AgSnBi (I4mm)

The starting structure is a calculated one from the Alexandria database (agm001832617).

Our DFT code relaxed the cell in r2SCAN+rVV10, with our DFT code's soft PAW datasets, plane waves to 500 eV, Gaussian smearing of 0.1 eV. That geometry also served for the hybrid HSE06 (our DFT code) and the hybrid N12-SX (VASP). A copy was also relaxed with rVV10 (our DFT code).

Computing times, on virtual CPUs of a shared AMD EPYC server
Method | k-points | One run
r2SCAN+rVV10 (our DFT code) | 11×11×11 | 53 s on 1 CPU
r2SCAN+rVV10 (VASP) | 11×11×11 | not given
rVV10 (our DFT code) | 11×11×11 | 37 s on 1 CPU
r2SCAN+SOC (VASP) | 11×11×11 | not given
HSE06 (our DFT code) | 9×9×9 | 1.7 min on 6 CPUs
N12-SX (VASP) | 10×10×10 | not given
One run is the wall time to compute the 3-atom cell from scratch, at fixed geometry with those k-points, plus any analysis of its bands, orbitals and charges, which differs between methods. N12-SX (VASP) takes its exact exchange from every second k-point along each axis.

The Fermi velocity is from interpolated bands, which at times puts it 10 to 20% too low. HSE06 tends to make a metal's bands too wide and its moments too large, so a GGA is often nearer to measurement. N12-SX tends to make a metal's bands too wide and its moments too large, so a GGA is often nearer to measurement. N12-SX is a screened hybrid of the Minnesota family, on a nonseparable gradient form that was fitted to molecules and solids. The density of states is a broadened average over interpolated bands, and can be 20% or more from the value at the Fermi level itself.

The crystal is tetragonal (I4mm). Its primitive cell in fractional coordinates:
a, b, c = 3.347, 3.347, 7.066 Å; α, β, γ = 103.7°, 103.7°, 90°
Ag 0.0002 0.0002 0.0004
Sn 0.6391 0.6391 0.2782
Bi 0.3459 0.3459 0.6919

At 0 K, rVV10 finds no imaginary vibration at the zone centre. In r2SCAN+rVV10 it is unstable against its elements.

Property | Method and value
Formation energy (eV/atom) | r2SCAN+rVV10 gives 0.152, rVV10 gives 0.075
Volume per atom (Å³) | r2SCAN+rVV10 gives 24.87, rVV10 gives 26.52
Bulk modulus (GPa) | rVV10 gives 50
Density of states at E_F (states/eV per atom) | r2SCAN+rVV10 gives 0.43, HSE06 gives 0.34, rVV10 gives 0.46, N12-SX gives 0.33
Shear modulus (GPa) | rVV10 gives 5
Highest phonon at Γ (cm⁻¹) | rVV10 gives 97
Mean Fermi velocity (10⁵ m/s) | r2SCAN+rVV10 gives 8.6, HSE06 gives 11.3, rVV10 gives 8.2, N12-SX gives 11.2

It has no band gap in r2SCAN+rVV10, and the states at the Fermi level are mainly Bi p and Sn p. It has none in HSE06 or N12-SX either. With 14×14×14 k-points in place of 11×11×11, r2SCAN+rVV10 gives a mean Fermi velocity of 9.9 × 10⁵ m/s. Local-orbital LDA in the program SIESTA disagrees on the bulk modulus, giving 70 GPa.